Relaxed structures: Zn3In2Se6

One point defect at a time was put into Zn3In2Se6: Se vacancy (next to 4 Zn); Se vacancy (next to 3 In and 1 Zn); Cu interstitial. The perfect cell has 33 atoms. Its lattice was held, and the atoms relaxed.

Zn3In2Se6 (P3m1), relaxed in r2SCAN+D3(BJ) (VASP):
{"group": "P3m1", "cell": {"a": 4.027, "c": 19.24}, "sites": [["In", "1b", "1/3", "2/3", 0.7977], ["In", "1c", "2/3", "1/3", 0.1827], ["Se", "1a", 0, 0, 0.2419], ["Se", "1a", 0, 0, 0.5581], ["Se", "1a", 0, 0, 0.8775], ["Se", "1c", "2/3", "1/3", 0.0459], ["Se", "1c", "2/3", "1/3", 0.3864], ["Se", "1c", "2/3", "1/3", 0.725], ["Zn", "1a", 0, 0, 0.0003], ["Zn", "1a", 0, 0, 0.426], ["Zn", "1c", "2/3", "1/3", 0.5933]]}

Zn3In2Se6 (P3m1), relaxed in rev-vdW-DF2 (VASP):
{"group": "P3m1", "cell": {"a": 4.063, "c": 19.466}, "sites": [["In", "1b", "1/3", "2/3", 0.2018], ["In", "1c", "2/3", "1/3", 0.8177], ["Se", "1a", 0, 0, 0.1228], ["Se", "1a", 0, 0, 0.4426], ["Se", "1a", 0, 0, 0.7572], ["Se", "1c", "2/3", "1/3", 0.275], ["Se", "1c", "2/3", "1/3", 0.6151], ["Se", "1c", "2/3", "1/3", 0.9544], ["Zn", "1a", 0, 0, 0.5735], ["Zn", "1a", 0, 0, 0.9997], ["Zn", "1c", "2/3", "1/3", 0.4055]]}

A neutral Se vacancy (next to 4 Zn) in Zn3In2Se6 (P3m1), 33-atom cell, relaxed in r2SCAN+D3(BJ) (VASP):
{"group": "P31m", "cell": {"a": 6.975, "c": 19.24}, "sites": [["In", "3c", 0, 0.3459, 0.1973], ["In", "3c", 0, 0.6656, 0.8198], ["Se", "1a", 0, 0, 0.1255], ["Se", "1a", 0, 0, 0.7601], ["Se", "2b", "1/3", "2/3", 0.1194], ["Se", "2b", "1/3", "2/3", 0.4498], ["Se", "2b", "1/3", "2/3", 0.7588], ["Se", "3c", 0, 0.6654, 0.6117], ["Se", "3c", 0, 0.6682, 0.9565], ["Se", "3c", 0, 0.6787, 0.2769], ["Zn", "1a", 0, 0, 0.0029], ["Zn", "1a", 0, 0, 0.5965], ["Zn", "2b", "1/3", "2/3", 0.5826], ["Zn", "2b", "1/3", "2/3", 0.9973], ["Zn", "3c", 0, 0.5533, 0.3885]]}

A neutral Se vacancy (next to 4 Zn) in Zn3In2Se6 (P3m1), 33-atom cell, relaxed in rev-vdW-DF2 (VASP):
{"group": "P31m", "cell": {"a": 7.037, "c": 19.466}, "sites": [["In", "3c", 0, 0.3343, 0.1802], ["In", "3c", 0, 0.6517, 0.8028], ["Se", "1a", 0, 0, 0.2411], ["Se", "1a", 0, 0, 0.8734], ["Se", "2b", "1/3", "2/3", 0.2424], ["Se", "2b", "1/3", "2/3", 0.5497], ["Se", "2b", "1/3", "2/3", 0.8808], ["Se", "3c", 0, 0.3196, 0.7233], ["Se", "3c", 0, 0.3314, 0.0433], ["Se", "3c", 0, 0.3347, 0.3858], ["Zn", "1a", 0, 0, 0.4063], ["Zn", "1a", 0, 0, 0.9961], ["Zn", "2b", "1/3", "2/3", 0.0031], ["Zn", "2b", "1/3", "2/3", 0.4174], ["Zn", "3c", 0, 0.4496, 0.6122]]}

A neutral Se vacancy (next to 3 In and 1 Zn) in Zn3In2Se6 (P3m1), 33-atom cell, relaxed in r2SCAN+D3(BJ) (VASP):
32
Lattice="6.0406 3.4876 0 6.0406 -3.4876 0 0 0 -19.2396" pbc="T T T"
Zn 0.143 0.058 -19.198
Zn 4.138 0.114 -19.198
Se 2.13 -1.115 -18.326
Se 6.133 -1.096 -18.312
Se 10.156 -1.066 -18.326
In 2.058 -1.135 -15.72
In 6.094 -1.119 -15.741
In 10.103 -1.119 -15.72
Se 6.086 -3.44 -14.576
Se 4.08 0.034 -14.576
Se 8.094 0.035 -14.55
Se 9.843 -1.259 -11.799
Se 7.847 2.198 -11.799
Se 5.853 -1.258 -11.425
Zn 3.692 -0.038 -10.956
Zn 5.829 3.235 -10.956
Zn 7.99 -0.025 -10.837
Zn 5.818 -1.279 -8.903
Se 3.713 -0.137 -8.44
Se 5.754 3.303 -8.44
Se 7.859 -0.1 -8.305
Zn 3.789 2.117 -7.621
Zn 7.744 2.242 -7.621
In 4.779 -1.878 -5.27
Se 1.904 -1.05 -5.182
Se 4.058 2.193 -5.182
In 2.291 1.124 -3.482
In 6.135 1.441 -3.482
Se 8.246 0.123 -2.39
Se 6.055 -3.197 -2.292
Se 4.275 -0.114 -2.292
Zn 8.102 0.04 -0.061

A neutral Se vacancy (next to 3 In and 1 Zn) in Zn3In2Se6 (P3m1), 33-atom cell, relaxed in rev-vdW-DF2 (VASP):
32
Lattice="6.0942 3.5185 0 6.0942 -3.5185 0 0 0 -19.466" pbc="T T T"
Zn 0.169 0.079 -19.446
Zn 4.205 0.126 -19.446
Se 2.173 -1.106 -18.562
Se 10.275 -1.064 -18.562
Se 6.209 -1.094 -18.526
In 2.117 -1.12 -15.919
In 6.187 -1.106 -15.909
In 10.235 -1.106 -15.919
Se 6.182 -3.456 -14.724
Se 4.15 0.064 -14.724
Se 8.218 0.066 -14.701
Se 9.895 -1.287 -11.97
Se 7.885 2.195 -11.97
Se 5.869 -1.29 -11.537
Zn 3.686 -0.051 -11.09
Zn 5.851 3.237 -11.09
Zn 8.03 -0.042 -10.97
Zn 5.833 -1.311 -8.976
Se 3.701 -0.153 -8.547
Se 5.77 3.301 -8.547
Se 7.903 -0.116 -8.415
Zn 3.785 2.115 -7.691
Zn 7.776 2.24 -7.691
In 4.799 -1.908 -5.279
Se 1.935 -1.075 -5.235
Se 4.088 2.232 -5.235
In 2.311 1.147 -3.509
In 6.201 1.446 -3.509
Se 8.368 0.153 -2.414
Se 6.078 -3.2 -2.35
Se 4.32 -0.155 -2.35
Zn 8.189 0.049 -0.058

A neutral Cu interstitial in Zn3In2Se6 (P3m1), 33-atom cell, spin-polarized, relaxed in r2SCAN+D3(BJ) (VASP):
{"group": "P31m", "cell": {"a": 6.975, "c": 19.24}, "sites": [["Cu", "1a", 0, 0, 0.5979], ["In", "1a", 0, 0, 0.2034], ["In", "2b", "1/3", "2/3", 0.2041], ["In", "3c", 0, 0.3331, 0.8239], ["Se", "3c", 0, 0.3332, 0.2777], ["Se", "3c", 0, 0.3334, 0.9609], ["Se", "3c", 0, 0.3354, 0.6189], ["Se", "3c", 0, 0.6655, 0.1265], ["Se", "3c", 0, 0.6657, 0.4422], ["Se", "3c", 0, 0.6667, 0.7635], ["Zn", "3c", 0, 0.3331, 0.4042], ["Zn", "3c", 0, 0.6516, 0.569], ["Zn", "3c", 0, 0.6668, 0.004]]}

A neutral Cu interstitial in Zn3In2Se6 (P3m1), 33-atom cell, spin-polarized, relaxed in rev-vdW-DF2 (VASP):
{"group": "P31m", "cell": {"a": 7.037, "c": 19.466}, "sites": [["Cu", "1a", 0, 0, 0.4069], ["In", "1a", 0, 0, 0.7969], ["In", "2b", "1/3", "2/3", 0.7958], ["In", "3c", 0, 0.6669, 0.1765], ["Se", "3c", 0, 0.3335, 0.2382], ["Se", "3c", 0, 0.3346, 0.557], ["Se", "3c", 0, 0.3346, 0.8733], ["Se", "3c", 0, 0.6659, 0.3787], ["Se", "3c", 0, 0.6666, 0.0394], ["Se", "3c", 0, 0.6672, 0.7223], ["Zn", "3c", 0, 0.3332, 0.996], ["Zn", "3c", 0, 0.351, 0.4302], ["Zn", "3c", 0, 0.6673, 0.5958]]}
